Y4PdAu2Zn (R-3m)

This crystal was modelled from Y4PdCu2Zn (R-3m) by replacing Cu by Au.

Structure relaxed by r2SCAN in a DFT program. Relaxed separately: the hybrid HSE06, PBEsol and the hybrid HISS+SOC.

Computing times, on virtual CPUs of a shared AMD EPYC server
Method | k-points | One run
r2SCAN | 9×9×9 | 96 s on 1 CPU
PBEsol | 9×9×9 | 60 s on 1 CPU
r2SCAN+rVV10 | 9×9×9 | 64 s on 1 CPU
HSE06 | 7×7×7 | 67 s on 8 CPUs
HISS+SOC | 7×7×7 | 3.6 min on 16 CPUs
PBEsol+DMFT (w2dynamics) | 8×8×8 | not given
One run is the wall time to compute the 8-atom cell from scratch, at fixed geometry with those k-points, plus any analysis of its bands, orbitals and charges, which differs between methods. DMFT's k-points and times are for primitive cells, which can have fewer atoms, and one run covers its bands and all the iterations of its loop.

HSE06 tends to make a metal's bands too wide and its moments too large, so a GGA is often nearer to measurement. HISS+SOC tends to make a metal's bands too wide and its moments too large, so a GGA is often nearer to measurement. HISS is a doubly range-separated hybrid on PBE, with exact exchange only at middle range. The density of states is a broadened average over interpolated bands, and can be 20% or more from the value at the Fermi level itself.

Property | Method and value
Formation energy (eV/atom) | r2SCAN gives −0.799, HSE06 gives −0.812, PBEsol gives −0.743
Volume per atom (Å³) | r2SCAN gives 22.54, HSE06 gives 22.77, PBEsol gives 21.87, HISS+SOC gives 22.68
Bulk modulus (GPa) | r2SCAN gives 87, HSE06 gives 82, PBEsol gives 90
Density of states at E_F (states/eV per atom) | r2SCAN gives 0.53, HSE06 gives 0.44, PBEsol gives 0.61, HISS+SOC gives 0.42
Shear modulus (GPa) | r2SCAN gives 35, HSE06 gives 35, PBEsol gives 34
Debye temperature from elasticity (K) | r2SCAN gives 238, HSE06 gives 241, PBEsol gives 236
Highest phonon at Γ (cm⁻¹) | PBEsol gives 164

It has no band gap in r2SCAN. It has none in HSE06 or HISS+SOC either. Dynamical mean-field theory (PBEsol+DMFT in w2dynamics; U = 5.1 eV and J = 0.7 eV on Pd d) describes the paramagnet at 600 K. Such results depend on U and J. The paramagnet is a Fermi liquid. It has a mass enhancement of 1.0 and no large unscreened d moment.

At 0 K, PBEsol finds no imaginary vibration at the zone centre.

{"space_group": "R-3m (No. 166, hexagonal axes)", "abc_angstrom": [5.034, 5.034, 24.652], "angles": [90, 90, 120], "sites": [["Au", "6c", 0, 0, 0.2447], ["Zn", "3b", 0, 0, 0.5], ["Y", "6c", 0, 0, 0.1222], ["Y", "6c", 0, 0, 0.3729], ["Pd", "3a", 0, 0, 0]]}